Crystal record: Ba3Ti2S7 (I4/mmm)

This crystal was modelled from Ba3Hf2S7 (I4/mmm) by replacing Hf by Ti.

r2SCAN: meta-GGA DFT (our DFT code), gave the structure
HSE06: hybrid DFT (our DFT code), at the r2SCAN geometry
PBEsol: plane-wave DFT (our DFT code), relaxed for itself
PET-OMat-S: machine-learned potential, relaxed for itself

Computing times, on virtual CPUs of a shared AMD EPYC server
Method | k-points | One run
r2SCAN (our DFT code) | 7×7×7 | 73 s on 1 CPU
r2SCAN (VASP) | 7×7×7 | not given
PBEsol (our DFT code) | 7×7×7 | 47 s on 1 CPU
revTPSS (VASP) | 7×7×7 | not given
TASK (VASP) | 7×7×7 | not given
HSE06 (our DFT code) | 4×4×4 | 61 s on 2 CPUs
HSE12 (our DFT code) | 4×4×4 | 74 s on 2 CPUs
PET-OMat-S | n/a | under 1 s on 1 CPU
One run is the wall time to compute the 12-atom cell from scratch, at fixed geometry with those k-points, plus any analysis of its bands, orbitals and charges, which differs between methods.

The formation energy's elemental references include the S8 molecule. The density of states is a broadened average over interpolated bands, and can be 20% or more from the value at the Fermi level itself.

The crystal is tetragonal, I4/mmm (No. 139), with a = 4.796 Å, c = 25.341 Å. Its sites are S 2b (0, 0, 1/2), 4e (0, 0, 0.3058), 8g (0, 1/2, 0.0952); Ba 2a (0, 0, 0), 4e (0, 0, 0.1812); Ti 4e (0, 0, 0.4015).

Property | Method and value
Band gap (eV) | r2SCAN gives 0.11, HSE06 gives 0.57, PBEsol gives 0.00
Formation energy (eV/atom) | r2SCAN gives −2.040, PBEsol gives −1.828, PET-OMat-S gives −1.717
Volume per atom (Å³) | r2SCAN gives 24.29, PBEsol gives 23.29, PET-OMat-S gives 24.59
Bulk modulus (GPa) | PBEsol gives 68
Density of states within 0.4 eV of E_F (states/eV per atom) | PBEsol gives 0.26
Shear modulus (GPa) | PBEsol gives 32
Debye temperature from elasticity (K) | PBEsol gives 314
Highest phonon at Γ (cm⁻¹) | PBEsol gives 331, PET-OMat-S gives 315

The hybrid HSE12 in our DFT code disagrees on the band gap, giving 0.84 eV.

At 0 K, PBEsol finds no imaginary vibration at the zone centre, though PET-OMat-S finds it unstable, with imaginary vibration at the zone centre (down to 114i cm⁻¹).